Crystal record: Mg4RhNi2Ag (R-3m)

Mg4RhNi2Ag was modelled from Mg4RhAu2Ag (R-3m) by replacing Au by Ni.

Structure relaxed by r2SCAN in the program VASP. Relaxed separately: the machine-learned potential PET-OMat-S.

Computing times, on virtual CPUs of a shared Intel Xeon server
Method | k-points | One run
r2SCAN (VASP) | 10×10×10 | not given
r2SCAN (GPAW) | 10×10×10 | 48 min on 8 CPUs
v2-sregTM (VASP) | 10×10×10 | not given
PET-OMat-S | n/a | under 1 s on 1 CPU
One run is the wall time to compute the 8-atom cell from scratch, at fixed geometry with those k-points, plus any analysis of its bands, orbitals and charges, which differs between methods.

The properties listed below are for a state with no moment on Ni. The density of states is a broadened average over interpolated bands, and can be 20% or more from the value at the Fermi level itself.

Formation energy (eV/atom): r2SCAN gives −0.215, PET-OMat-S gives −0.237
Volume per atom (Å³): r2SCAN gives 14.94, PET-OMat-S gives 15.39
Bulk modulus (GPa): PET-OMat-S gives 87
Density of states within 0.4 eV of E_F (states/eV per atom): r2SCAN gives 0.43

It has no band gap in r2SCAN, and the states at the Fermi level are mainly Ni d and Rh d.

At 0 K, PET-OMat-S finds no imaginary vibration in a supercell of 32 atoms.

The crystal is trigonal (R-3m). Its primitive cell in fractional coordinates:
a, b, c = 4.385, 4.385, 7.61 Å; α, β, γ = 90°, 106.74°, 120°
Mg 0.2427 0.1213 0.364
Mg 0.7573 0.8787 0.636
Mg 0.7434 0.3717 0.115
Mg 0.2566 0.6283 0.885
Rh 0 0 0
Ag 0 0.5 0.5
Ni 0.4998 0.2499 0.7497
Ni 0.5002 0.7501 0.2503